Relaxed structures: PbRe2O6

One point defect at a time was put into PbRe2O6: O vacancy (site 2 of 3); O interstitial. The perfect cell has 27 atoms. Its lattice was held, and the atoms relaxed.

A neutral O vacancy (site 2 of 3) in PbRe2O6 (R-3m), 27-atom cell, relaxed in PBE (VASP):
26
Lattice="5.3072 3.0641 3.7687 -5.3072 3.0641 3.7687 0 -6.1282 3.7687" pbc="T T T"
O 0.033 -1.769 2.087
O -1.542 0.92 2.218
O 1.653 1.003 2.254
Pb 0.068 -0.015 3.626
O -1.489 -3.397 3.792
O 1.577 -3.347 3.766
O -2.18 3.064 3.769
Pb 4.492 3.064 3.769
O 0.033 2.808 5.295
O -2.45 -1.439 5.424
O 2.502 -1.432 5.502
Re 1.837 -3.184 5.62
Re -1.835 3.205 5.623
Re -1.835 -3.205 5.683
Re -3.671 0 5.653
Re 3.765 0 5.653
Re 1.837 3.184 5.687
O 2.502 1.432 5.804
O -2.45 1.439 5.882
O 0.033 -2.808 6.011
O 1.577 3.347 7.54
O -1.489 3.397 7.514
Pb 0.068 0.015 7.68
O 1.653 -1.003 9.053
O -1.542 -0.92 9.088
O 0.033 1.769 9.219

A neutral O interstitial in PbRe2O6 (R-3m), 27-atom cell, relaxed in PBE (VASP):
28
Lattice="5.3072 3.0641 3.7687 -5.3072 3.0641 3.7687 0 -6.1282 3.7687" pbc="T T T"
Pb -0.109 0.087 0.196
O 0.081 -1.894 1.852
O -1.414 0.909 2.02
O 1.387 0.869 1.977
O -1.462 -3.452 3.696
Pb -0.114 -0.094 3.706
O 1.992 2.864 3.708
O -0.161 3.362 5.237
O -2.497 -1.527 5.358
O 2.482 -1.449 5.46
Re -3.673 -0.069 5.542
Re -1.889 -3.306 5.577
Re 1.765 -3.182 5.579
Re 3.788 -0.074 5.565
O 0.646 1.163 5.592
Re 1.608 2.838 5.561
Re -1.988 3.222 5.555
O -2.494 1.401 5.712
O -0.069 -2.772 5.83
O 2.959 1.564 5.907
O -2.242 -3.098 7.437
O 1.552 3.183 7.412
O -3.755 -0.251 7.45
O -1.698 3.263 7.451
Pb 0.045 -0.18 7.626
O 1.686 -1.087 9.076
O 0.042 1.699 9.108
O -1.774 -0.924 9.165
